Relaxed structures: W3MoO12

In W3MoO12 at 5 GPa, every Mo atom was replaced by Cr, Te or Re. Each began in the structure of W3MoO12, and the atoms and the lattice relaxed at 5 GPa within its symmetry.

W3MoO12 (Cm), at 5 GPa, relaxed in SCAN (VASP):
{"group": "Cm", "cell": {"a": 10.6, "b": 10.609, "c": 3.848, "beta": 90.06}, "sites": [["Mo", "2a", 0.2728, 0.5, 0.0698], ["O", "2a", 0.2436, 0, 0.5141], ["O", "2a", 0.256, 0.5, 0.5143], ["O", "4b", 0.1202, 0.1277, 0.0042], ["O", "4b", 0.1279, 0.3794, 0.993], ["O", "4b", 0.3712, 0.1216, 0.9942], ["O", "4b", 0.3781, 0.3726, 0.0071], ["O", "4b", 0.4995, 0.2443, 0.4836], ["W", "2a", 0.2308, 0, 0.0588], ["W", "4b", 0.0015, 0.2706, 0.9394]]}

W3TeO12 (Cm), at 5 GPa, relaxed in r2SCAN (VASP):
{"group": "Cm", "cell": {"a": 10.631, "b": 10.629, "c": 3.807, "beta": 90.02}, "sites": [["O", "2a", 0.2469, 0.5, 0.4959], ["O", "2a", 0.2497, 0, 0.5272], ["O", "4b", 0.1222, 0.3749, 0.996], ["O", "4b", 0.1248, 0.1221, 0.0058], ["O", "4b", 0.3717, 0.3755, 0.9962], ["O", "4b", 0.3751, 0.1274, 0.0139], ["O", "4b", 0.4986, 0.2521, 0.4903], ["Te", "2a", 0.2464, 0.5, 0.9965], ["W", "2a", 0.2631, 0, 0.0622], ["W", "4b", 0.0047, 0.2416, 0.9569]]}

W3TeO12 (Cm), at 5 GPa, relaxed in PBEsol (VASP):
{"group": "Cm", "cell": {"a": 10.648, "b": 10.648, "c": 3.807, "beta": 90.02}, "sites": [["O", "2a", 0.2503, 0.5, 0.4749], ["O", "2a", 0.2527, 0, 0.5033], ["O", "4b", 0.0013, 0.2481, 0.5098], ["O", "4b", 0.1248, 0.3729, 0.988], ["O", "4b", 0.1278, 0.1252, 0.0027], ["O", "4b", 0.375, 0.3776, 0.9948], ["O", "4b", 0.3782, 0.1255, 0.0029], ["Te", "2a", 0.2533, 0, 0.0027], ["W", "2a", 0.238, 0.5, 0.9431], ["W", "4b", 0.4957, 0.2577, 0.0398]]}

W3ReO12 (Cm), at 5 GPa, relaxed in PBEsol (VASP):
{"group": "Cm", "cell": {"a": 10.662, "b": 10.665, "c": 3.786, "beta": 90.01}, "sites": [["O", "2a", 0.2449, 0.5, 0.5028], ["O", "2a", 0.25, 0, 0.4792], ["O", "4b", 0.1244, 0.3742, 0.0067], ["O", "4b", 0.1266, 0.1234, 0.9959], ["O", "4b", 0.3721, 0.378, 0.0068], ["O", "4b", 0.377, 0.1264, 0.9925], ["O", "4b", 0.4977, 0.2525, 0.509], ["Re", "2a", 0.244, 0.5, 0.9949], ["W", "2a", 0.2611, 0, 0.9511], ["W", "4b", 0.0021, 0.2412, 0.025]]}

W3ReO12 (Cm), at 5 GPa, relaxed in SCAN (VASP):
{"group": "Cm", "cell": {"a": 10.627, "b": 10.643, "c": 3.78, "beta": 90.04}, "sites": [["O", "2a", 0.24, 0.5, 0.5018], ["O", "2a", 0.2522, 0, 0.4778], ["O", "4b", 0.1233, 0.3726, 0.0059], ["O", "4b", 0.1279, 0.1219, 0.9973], ["O", "4b", 0.3712, 0.3795, 0.0069], ["O", "4b", 0.379, 0.1271, 0.9893], ["O", "4b", 0.4971, 0.2552, 0.5099], ["Re", "2a", 0.2371, 0.5, 0.9887], ["W", "2a", 0.2693, 0, 0.943], ["W", "4b", 0.0023, 0.2335, 0.035]]}
